Relaxed structures: SiC

In SiC, every Si atom was replaced by Ti, Sn or Ta. Each began in the structure of SiC, and the atoms and the lattice relaxed within its symmetry.

SiC (P3m1), unstable to distortion according to a learned potential, relaxed in rVV10:
{"group": "P3m1", "cell": {"a": 2.818, "c": 10.183}, "sites": [["C", "1a", 0, 0, 0.4503], ["C", "1b", "1/3", "2/3", 0.1433], ["C", "1c", "2/3", "1/3", 0.1915], ["Si", "1a", 0, 0, 0.6359], ["Si", "1b", "1/3", "2/3", 0.9486], ["Si", "1c", "2/3", "1/3", 0.3804]]}

TiC (P3m1), unstable to distortion according to a learned potential, relaxed in rVV10:
{"group": "P3m1", "cell": {"a": 2.922, "c": 9.288}, "sites": [["C", "1a", 0, 0, 0.4723], ["C", "1b", "1/3", "2/3", 0.1718], ["C", "1c", "2/3", "1/3", 0.1181], ["Ti", "1a", 0, 0, 0.6814], ["Ti", "1b", "1/3", "2/3", 0.941], ["Ti", "1c", "2/3", "1/3", 0.3653]]}

SnC (P3m1), unstable to distortion according to a learned potential, relaxed in rVV10:
{"group": "P3m1", "cell": {"a": 3.19, "c": 11.902}, "sites": [["C", "1a", 0, 0, 0.4567], ["C", "1b", "1/3", "2/3", 0.143], ["C", "1c", "2/3", "1/3", 0.185], ["Sn", "1a", 0, 0, 0.6431], ["Sn", "1b", "1/3", "2/3", 0.9493], ["Sn", "1c", "2/3", "1/3", 0.3729]]}

TaC (P3m1), unstable to distortion according to a learned potential, relaxed in rVV10:
{"group": "P3m1", "cell": {"a": 3.049, "c": 9.521}, "sites": [["C", "1a", 0, 0, 0.4728], ["C", "1b", "1/3", "2/3", 0.1786], ["C", "1c", "2/3", "1/3", 0.1107], ["Ta", "1a", 0, 0, 0.6844], ["Ta", "1b", "1/3", "2/3", 0.9515], ["Ta", "1c", "2/3", "1/3", 0.3519]]}
